Relaxed structures: Sr2IrCoSi2

In Sr2IrCoSi2, every Ir atom was replaced by Cu, Pt or Au. Each began in the structure of Sr2IrCoSi2, and the atoms and the lattice relaxed within its symmetry.

Sr2CuCoSi2 (P-4m2), spin-polarized, relaxed in PBEsol:
{"group": "P-4m2", "cell": {"a": 3.988, "c": 8.479}, "sites": [["Co", "1a", 0, 0, 0], ["Cu", "1b", 0.5, 0.5, 0], ["Si", "2g", 0, 0.5, 0.8628], ["Sr", "2g", 0, 0.5, 0.3036]]}

Sr2CuCoSi2 (P-4m2), spin-polarized, relaxed in r2SCAN+rVV10:
{"group": "P-4m2", "cell": {"a": 4.011, "c": 8.689}, "sites": [["Co", "1a", 0, 0, 0], ["Cu", "1b", 0.5, 0.5, 0], ["Si", "2g", 0, 0.5, 0.8623], ["Sr", "2g", 0, 0.5, 0.3007]]}

Sr2PtCoSi2 (P-4m2), relaxed in r2SCAN+rVV10:
{"group": "P-4m2", "cell": {"a": 3.935, "c": 9.061}, "sites": [["Co", "1a", 0, 0, 0], ["Pt", "1b", 0.5, 0.5, 0], ["Si", "2g", 0, 0.5, 0.8562], ["Sr", "2g", 0, 0.5, 0.308]]}

Sr2AuCoSi2 (P-4m2), spin-polarized, not the ground state, relaxed in PBEsol:
{"group": "P-4m2", "cell": {"a": 4.085, "c": 8.112}, "sites": [["Au", "1b", 0.5, 0.5, 0], ["Co", "1a", 0, 0, 0], ["Si", "2g", 0, 0.5, 0.8346], ["Sr", "2g", 0, 0.5, 0.3179]]}
